Trigonal PbVNAs from first principles

PbVNAs was modelled from PbTiNAs (P3m1; itself made from InN by substitution) by replacing Ti by V.

Method
The geometry is from PBE (VASP, 520 eV cutoff) under symmetry constraints. Single-point runs followed with r2SCAN (VASP). Values from the machine-learned potential PET-OMat-S follow a separate relaxation.

Computing times, on virtual CPUs of a shared server
Method | k-points | One run
PBE (VASP) | 14×14×5 | 4.5 min on 2 CPUs
r2SCAN (VASP) | 14×14×5 | 20 min on 2 CPUs
PET-OMat-S | n/a | under 1 s on 1 CPU
One run is the wall time to compute the 4-atom cell from scratch, at fixed geometry with those k-points, plus any analysis of its bands, orbitals and charges, which differs between methods.

A machine-learned potential finds that this structure, once disturbed, distorts and gains at least 96 meV per atom. The density of states is a broadened average over interpolated bands, and can be 20% or more from the value at the Fermi level itself. The Fermi velocity is from interpolated bands, which at times puts it 10 to 20% too low. Bulk PbVNAs was computed with parallel spins. At its relaxed geometry under PBE, the lower of two antiparallel starts ends within 15 meV per magnetic atom, so the true order is left open.

Structure
Trigonal, P3m1 (No. 156), with a = 3.263 Å, c = 8.286 Å
N 1a (0, 0, 0.434)
V 1b (1/3, 2/3, 0.468)
As 1b (1/3, 2/3, 0.762)
Pb 1a (0, 0, 0.096)

Properties
Property | PBE | PET-OMat-S | r2SCAN
Formation energy (eV/atom) | −0.157 | −0.148 | n/a
Spin moment per atom (μB) | 0.27 | n/a | 0.32
Volume per atom (Å³) | 19.10 | 19.03 | n/a
Bulk modulus (GPa) | n/a | 79 | n/a
Density of states at E_F (states/eV per atom) | 0.51 | n/a | 0.41
Mean Fermi velocity (10⁵ m/s) | 5.6 | n/a | 6.6

It has no band gap in PBE, and the states at the Fermi level are mainly V d. Local-orbital LDA in the program CP2K disagrees on the formation energy, giving −0.307 eV/atom.

Stability
At 0 K, PET-OMat-S finds it unstable, with imaginary vibration in a supercell of 64 atoms (down to 123i cm⁻¹).